Relaxed structures: CuZnSTe

Films of CuZnSTe with (11-20) faces were cut to different thicknesses. Each has the bulk's composition, and bare surfaces. Indices refer to the conventional cell of the ordered crystal (R3m). The in-plane lattice was held at the bulk's, and all atoms relaxed.

The (11-20) surface of CuZnSTe (R3m), 3.8 Å film, relaxed in r2SCAN (VASP):
8
Lattice="7.2002 -0.0138 0 -2.0567 6.3608 0 0 0 14.9101" pbc="T T F"
S 5.891 0.873 6.263
Te 1.158 4.095 6.531
Cu 4.017 0.065 7.026
Zn 6.163 2.879 7.268
Zn 5.135 6.06 7.642
Cu 2.989 3.246 7.884
Te 2.187 0.915 8.379
S 4.863 4.054 8.647

The (11-20) surface of CuZnSTe (R3m), 3.8 Å film, relaxed in PBEsol (GPAW):
8
Lattice="7.1689 -0.0001 0 -2.0357 6.2959 0 0 0 14.9101" pbc="T T F"
S 5.888 0.9 6.192
Te 1.146 4.05 6.667
Cu 4.031 0.08 6.945
Zn 6.105 2.84 7.315
Zn 5.087 5.988 7.595
Cu 3.013 3.228 7.965
Te 2.164 0.902 8.243
S 4.871 4.048 8.718

The (11-20) surface of CuZnSTe (R3m), 5.7 Å film, relaxed in r2SCAN (VASP):
12
Lattice="7.2002 -0.0138 0 -2.0567 6.3608 0 0 0 16.8202" pbc="T T F"
Te 1.27 4.077 6.315
S 6.085 0.809 6.38
Cu 4.127 0.026 6.923
Zn 6.198 2.996 6.927
Te 2.264 0.744 8.41
Cu 2.504 3.264 8.41
S 4.73 3.953 8.41
Zn 4.774 6.323 8.41
Cu 4.127 0.026 9.897
Zn 6.198 2.996 9.894
S 6.085 0.809 10.44
Te 1.27 4.077 10.506

The (11-20) surface of CuZnSTe (R3m), 5.7 Å film, relaxed in PBEsol (GPAW):
12
Lattice="7.1689 -0.0001 0 -2.0357 6.2959 0 0 0 16.8202" pbc="T T F"
S 6.088 0.807 6.366
Te 1.264 4.068 6.362
Cu 4.144 0.059 6.99
Zn 6.18 2.98 6.953
Te 2.22 0.708 8.41
Cu 2.49 3.208 8.41
S 4.683 3.908 8.41
Zn 4.727 6.254 8.41
Cu 4.144 0.059 9.831
Zn 6.18 2.98 9.868
S 6.088 0.807 10.454
Te 1.264 4.068 10.458

The (11-20) surface of CuZnSTe (R3m), 7.6 Å film, relaxed in r2SCAN (VASP):
16
Lattice="7.2002 -0.0138 0 -2.0567 6.3608 0 0 0 18.7303" pbc="T T F"
S 6.177 0.89 6.337
Te 1.259 4.253 6.339
Cu 4.186 0.183 6.832
Zn -0.914 3.038 7.057
Cu 2.598 3.106 8.187
Zn 4.789 6.258 8.296
Te 2.339 0.556 8.425
S 4.769 3.917 8.468
S 5.797 0.737 10.262
Te 1.311 3.737 10.305
Zn 5.817 3.077 10.435
Cu 1.569 6.286 10.543
Zn -1.943 6.218 11.674
Cu 3.158 3.363 11.898
Te 2.287 1.073 12.391
S 5.149 4.071 12.393

The (11-20) surface of CuZnSTe (R3m), 7.6 Å film, relaxed in PBEsol (GPAW):
16
Lattice="7.1689 -0.0001 0 -2.0357 6.2959 0 0 0 18.7303" pbc="T T F"
S 6.191 0.912 6.336
Te 1.266 4.309 6.455
Cu 4.176 0.344 6.898
Zn -0.873 3.023 7.093
Cu 2.619 2.961 8.154
Zn 4.725 6.192 8.309
Te 2.308 0.428 8.478
S 4.722 3.866 8.466
S 5.74 0.718 10.265
Te 1.29 3.576 10.252
Zn 5.743 3.044 10.421
Cu 1.601 6.108 10.577
Zn -1.89 6.171 11.637
Cu 3.158 3.492 11.833
Te 2.284 1.161 12.275
S 5.173 4.06 12.394
